Relaxed structures: Mg2HgZn2Te5

Shear strain was applied to Mg2HgZn2Te5 between [0001] and [11-20]. The strain is the decrease of the right angle between them, in hundredths of a radian. Indices refer to the conventional cell of the ordered crystal (R3m). Only the atoms relaxed in the strained cells.

Mg2HgZn2Te5 (R3m), relaxed in HSE06 (our DFT code):
{"group": "R3m", "cell": {"a": 4.492, "c": 55.194}, "sites": [["Hg", "3a", 0, 0, 0.4993], ["Mg", "3a", 0, 0, 0.0974], ["Mg", "3a", 0, 0, 0.9026], ["Te", "3a", 0, 0, 0.0466], ["Te", "3a", 0, 0, 0.2536], ["Te", "3a", 0, 0, 0.4482], ["Te", "3a", 0, 0, 0.65], ["Te", "3a", 0, 0, 0.8519], ["Zn", "3a", 0, 0, 0.302], ["Zn", "3a", 0, 0, 0.6983]]}

Mg2HgZn2Te5 (R3m), relaxed in r2SCAN+D4 (our DFT code):
{"group": "R3m", "cell": {"a": 4.464, "c": 54.943}, "sites": [["Hg", "3a", 0, 0, 0.4991], ["Mg", "3a", 0, 0, 0.0971], ["Mg", "3a", 0, 0, 0.9029], ["Te", "3a", 0, 0, 0.0463], ["Te", "3a", 0, 0, 0.254], ["Te", "3a", 0, 0, 0.4479], ["Te", "3a", 0, 0, 0.6501], ["Te", "3a", 0, 0, 0.8523], ["Zn", "3a", 0, 0, 0.3022], ["Zn", "3a", 0, 0, 0.6981]]}

Mg2HgZn2Te5 (R3m), relaxed in LDA (SIESTA):
{"group": "R3m", "cell": {"a": 4.45, "c": 54.62}, "sites": [["Hg", "3a", 0, 0, 0.4992], ["Mg", "3a", 0, 0, 0.097], ["Mg", "3a", 0, 0, 0.903], ["Te", "3a", 0, 0, 0.0461], ["Te", "3a", 0, 0, 0.254], ["Te", "3a", 0, 0, 0.4481], ["Te", "3a", 0, 0, 0.65], ["Te", "3a", 0, 0, 0.8521], ["Zn", "3a", 0, 0, 0.3023], ["Zn", "3a", 0, 0, 0.6982]]}

Mg2HgZn2Te5 (R3m), +2.25% shear strain between [0001] and [11-20], relaxed in HSE06 (our DFT code):
10
Lattice="-0.0504 -4.4921 0 -0.0252 -2.2461 -3.8903 18.4233 2.4536 -1.2968" pbc="T T T"
Mg 5.348 -2.22 -3.891
Te 8.147 -2.139 -3.889
Zn 16.627 -2.041 -3.89
Te 0.868 -4.483 -2.594
Hg 9.238 0.101 -2.592
Te 12.058 0.148 -2.594
Zn 1.707 -2.24 -1.297
Te 4.377 -2.214 -1.297
Mg 12.995 -2.102 -1.297
Te 15.801 -2.039 -1.296

Mg2HgZn2Te5 (R3m), +2.25% shear strain between [0001] and [11-20], relaxed in PBEsol (our DFT code):
10
Lattice="-0.0501 -4.4508 0 -0.025 -2.2254 -3.8545 18.2996 2.431 -1.2848" pbc="T T T"
Mg 5.302 -2.21 -3.855
Te 8.088 -2.111 -3.854
Zn 16.528 -2.017 -3.854
Te 0.859 -4.443 -2.57
Hg 9.183 0.109 -2.568
Te 11.976 0.146 -2.571
Zn 1.673 -2.222 -1.285
Te 4.31 -2.204 -1.286
Mg 12.931 -2.086 -1.286
Te 15.727 -2.013 -1.284

Mg2HgZn2Te5 (R3m), +2.25% shear strain between [0001] and [11-20], relaxed in r2SCAN (our DFT code):
10
Lattice="-0.0504 -4.4831 0 -0.0252 -2.2415 -3.8825 18.4105 2.4486 -1.2942" pbc="T T T"
Mg 5.329 -2.221 -3.883
Te 8.125 -2.134 -3.881
Zn 16.626 -2.035 -3.882
Te 0.865 -4.475 -2.589
Hg 9.242 0.101 -2.587
Te 12.063 0.153 -2.589
Zn 1.694 -2.237 -1.294
Te 4.352 -2.215 -1.295
Mg 13.001 -2.094 -1.295
Te 15.807 -2.033 -1.294

Mg2HgZn2Te5 (R3m), +2.25% shear strain between [0001] and [11-20], relaxed in r2SCAN+D4 (our DFT code):
10
Lattice="-0.0502 -4.4639 0 -0.0251 -2.2319 -3.8658 18.3394 2.4381 -1.2886" pbc="T T T"
Mg 5.308 -2.214 -3.867
Te 8.091 -2.125 -3.864
Zn 16.561 -2.026 -3.865
Te 0.862 -4.456 -2.578
Hg 9.209 0.1 -2.575
Te 12.018 0.154 -2.578
Zn 1.685 -2.228 -1.289
Te 4.334 -2.208 -1.29
Mg 12.953 -2.083 -1.289
Te 15.747 -2.023 -1.288

Mg2HgZn2Te5 (R3m), +2.25% shear strain between [0001] and [11-20], relaxed in LDA (SIESTA):
10
Lattice="-0.0499 -4.4502 0 -0.0249 -2.2251 -3.854 18.2337 2.4307 -1.2847" pbc="T T T"
Mg 5.276 -2.223 -3.857
Te 8.053 -2.101 -3.851
Zn 16.461 -2.02 -3.852
Te 0.861 -4.443 -2.571
Hg 9.098 -4.334 -2.566
Te 11.94 0.153 -2.57
Zn 1.669 -2.223 -1.286
Te 4.31 -2.215 -1.288
Mg 12.883 -2.078 -1.285
Te 15.664 -2.015 -1.283

Mg2HgZn2Te5 (R3m), +4.5% shear strain between [0001] and [11-20], relaxed in HSE06 (our DFT code):
10
Lattice="-0.1008 -4.4921 0 -0.0504 -2.2461 -3.8903 18.4485 2.6611 -1.2968" pbc="T T T"
Mg 5.324 -2.195 -3.893
Te 8.121 -2.03 -3.886
Zn 16.602 -1.838 -3.889
Te 0.818 -4.475 -2.596
Hg 9.238 0.205 -2.587
Te 12.058 0.299 -2.595
Zn 1.681 -2.235 -1.299
Te 4.352 -2.185 -1.3
Mg 12.97 -1.956 -1.298
Te 15.775 -1.833 -1.296

Mg2HgZn2Te5 (R3m), +4.5% shear strain between [0001] and [11-20], relaxed in PBEsol (our DFT code):
10
Lattice="-0.1001 -4.4508 0 -0.0501 -2.2254 -3.8545 18.3247 2.6366 -1.2848" pbc="T T T"
Mg 5.279 -2.197 -3.858
Zn 16.503 -1.812 -3.852
Te 8.061 -1.991 -3.85
Te 0.81 -4.44 -2.572
Hg 9.082 -4.228 -2.563
Te 11.976 0.294 -2.572
Zn 1.649 -2.222 -1.287
Te 4.285 -2.184 -1.289
Mg 12.907 -1.943 -1.287
Te 15.702 -1.805 -1.283

Mg2HgZn2Te5 (R3m), +4.5% shear strain between [0001] and [11-20], relaxed in r2SCAN (our DFT code):
10
Lattice="-0.1008 -4.4831 0 -0.0504 -2.2415 -3.8825 18.4356 2.6557 -1.2942" pbc="T T T"
Mg 5.305 -2.201 -3.886
Te 8.099 -2.023 -3.877
Zn 16.6 -1.832 -3.881
Te 0.815 -4.47 -2.59
Hg 9.242 0.208 -2.58
Te 12.062 0.307 -2.591
Zn 1.669 -2.234 -1.296
Te 4.327 -2.19 -1.298
Mg 12.976 -1.945 -1.296
Te 15.781 -1.826 -1.293

Mg2HgZn2Te5 (R3m), +4.5% shear strain between [0001] and [11-20], relaxed in r2SCAN+D4 (our DFT code):
10
Lattice="-0.1004 -4.4639 0 -0.0502 -2.2319 -3.8658 18.3645 2.6443 -1.2886" pbc="T T T"
Mg 5.284 -2.196 -3.87
Te 8.064 -2.017 -3.86
Zn 16.536 -1.821 -3.864
Te 0.812 -4.449 -2.579
Hg 9.209 0.202 -2.569
Te 12.018 0.308 -2.58
Zn 1.66 -2.224 -1.291
Te 4.309 -2.183 -1.293
Mg 12.929 -1.935 -1.291
Te 15.722 -1.814 -1.288

Mg2HgZn2Te5 (R3m), +4.5% shear strain between [0001] and [11-20], relaxed in LDA (SIESTA):
10
Lattice="-0.0998 -4.4502 0 -0.0499 -2.2251 -3.854 18.2587 2.6362 -1.2847" pbc="T T T"
Mg 5.254 -2.23 -3.863
Te 8.025 -1.966 -3.841
Zn 16.438 -1.812 -3.849
Te 0.812 -4.444 -2.576
Hg 9.048 -4.202 -2.554
Te 11.94 0.307 -2.571
Zn 1.643 -2.229 -1.293
Te 4.284 -2.214 -1.294
Mg 12.86 -1.931 -1.286
Te 15.64 -1.803 -1.281

Mg2HgZn2Te5 (R3m), +6.75% shear strain between [0001] and [11-20], relaxed in HSE06 (our DFT code):
10
Lattice="-0.1512 -4.4921 0 -0.0756 -2.2461 -3.8903 18.4737 2.8685 -1.2968" pbc="T T T"
Mg 5.3 -2.171 -3.897
Te 8.094 -1.919 -3.879
Zn 16.577 -1.635 -3.888
Te 0.768 -4.467 -2.599
Hg 9.238 0.31 -2.578
Te 12.057 0.448 -2.596
Zn 1.656 -2.23 -1.302
Te 4.327 -2.156 -1.304
Mg 12.945 -1.811 -1.299
Te 15.749 -1.628 -1.296

Mg2HgZn2Te5 (R3m), +6.75% shear strain between [0001] and [11-20], relaxed in PBEsol (our DFT code):
10
Lattice="-0.1502 -4.4508 0 -0.0751 -2.2254 -3.8545 18.3497 2.8421 -1.2848" pbc="T T T"
Mg 5.256 -2.186 -3.863
Zn 16.478 -1.606 -3.85
Te 8.032 -1.868 -3.842
Te 0.76 -4.436 -2.574
Hg 9.032 -4.109 -2.553
Te 11.976 0.442 -2.575
Zn 1.624 -2.223 -1.29
Te 4.261 -2.167 -1.293
Mg 12.883 -1.801 -1.29
Te 15.676 -1.595 -1.282

Mg2HgZn2Te5 (R3m), +6.75% shear strain between [0001] and [11-20], relaxed in r2SCAN (our DFT code):
10
Lattice="-0.1511 -4.4831 0 -0.0756 -2.2415 -3.8825 18.4608 2.8628 -1.2942" pbc="T T T"
Mg 5.281 -2.184 -3.892
Te 8.071 -1.91 -3.867
Zn 16.576 -1.628 -3.88
Te 0.765 -4.464 -2.594
Hg 9.242 0.316 -2.567
Te 12.062 0.462 -2.593
Zn 1.644 -2.232 -1.3
Te 4.302 -2.168 -1.304
Mg 12.951 -1.795 -1.299
Te 15.756 -1.619 -1.293

Mg2HgZn2Te5 (R3m), +6.75% shear strain between [0001] and [11-20], relaxed in r2SCAN+D4 (our DFT code):
10
Lattice="-0.1505 -4.4639 0 -0.0753 -2.2319 -3.8658 18.3896 2.8505 -1.2886" pbc="T T T"
Mg 5.26 -2.18 -3.875
Te 8.037 -1.906 -3.851
Zn 16.511 -1.616 -3.863
Te 0.762 -4.442 -2.583
Hg 9.209 0.308 -2.557
Te 12.018 0.462 -2.582
Zn 1.635 -2.221 -1.294
Te 4.284 -2.162 -1.298
Mg 12.904 -1.787 -1.294
Te 15.696 -1.606 -1.287

Mg2HgZn2Te5 (R3m), +6.75% shear strain between [0001] and [11-20], relaxed in LDA (SIESTA):
10
Lattice="-0.1497 -4.4502 0 -0.0748 -2.2251 -3.854 18.2836 2.8418 -1.2847" pbc="T T T"
Mg 5.233 -2.235 -3.869
Zn 16.414 -1.608 -3.85
Te 7.994 -1.838 -3.83
Te 0.763 -4.436 -2.578
Te 11.939 0.463 -2.575
Hg 8.997 -4.082 -2.54
Zn 1.619 -2.225 -1.294
Te 4.26 -2.211 -1.3
Mg 12.835 -1.781 -1.291
Te 15.615 -1.594 -1.282
